Relaxed structures: TiN

In strained TiN, one Ti atom in 16 was replaced by Nb, Mo or Sn. All runs used one cell of 32 atoms, in which the atoms and the lattice normal to the strained plane relaxed.

TiN (I4/mmm), under +2.25% of biaxial strain in the (001) plane, relaxed in PBE (VASP):
{"group": "I4/mmm", "cell": {"a": 3.071, "c": 4.211}, "sites": [["N", "2b", 0, 0, 0.5], ["Ti", "2a", 0, 0, 0]]}

Nb substituting for Ti in TiN (I4/mmm), under +2.25% of biaxial strain in the (001) plane, 1 in 16, relaxed in PBE (VASP):
{"group": "I4/mmm", "cell": {"a": 8.686, "c": 8.461}, "sites": [["N", "4d", 0, 0.5, 0.25], ["N", "4e", 0, 0, 0.2548], ["N", "8f", 0.25, 0.25, 0.25], ["N", "8i", 0, 0.2542, 0], ["N", "8j", 0, 0.2501, 0.5], ["Nb", "2a", 0, 0, 0], ["Ti", "2b", 0, 0, 0.5], ["Ti", "4c", 0, 0.5, 0], ["Ti", "8h", 0.2496, 0.2496, 0.5], ["Ti", "16n", 0, 0.2511, 0.2509]]}

Mo substituting for Ti in TiN (I4/mmm), under +2.25% of biaxial strain in the (001) plane, 1 in 16, relaxed in PBE (VASP):
{"group": "I4/mmm", "cell": {"a": 8.686, "c": 8.439}, "sites": [["Mo", "2a", 0, 0, 0], ["N", "4d", 0, 0.5, 0.25], ["N", "4e", 0, 0, 0.255], ["N", "8f", 0.25, 0.25, 0.25], ["N", "8i", 0, 0.2546, 0], ["N", "8j", 0, 0.2504, 0.5], ["Ti", "2b", 0, 0, 0.5], ["Ti", "4c", 0, 0.5, 0], ["Ti", "8h", 0.2499, 0.2499, 0.5], ["Ti", "16n", 0, 0.2498, 0.2505]]}

Sn substituting for Ti in TiN (I4/mmm), under +2.25% of biaxial strain in the (001) plane, 1 in 16, relaxed in PBE (VASP):
{"group": "I4/mmm", "cell": {"a": 8.686, "c": 8.509}, "sites": [["N", "4d", 0, 0.5, 0.25], ["N", "4e", 0, 0, 0.253], ["N", "8f", 0.25, 0.25, 0.25], ["N", "8i", 0, 0.2529, 0], ["N", "8j", 0, 0.2497, 0.5], ["Sn", "2a", 0, 0, 0], ["Ti", "2b", 0, 0, 0.5], ["Ti", "4c", 0, 0.5, 0], ["Ti", "8h", 0.2419, 0.2419, 0.5], ["Ti", "16n", 0, 0.2587, 0.2559]]}
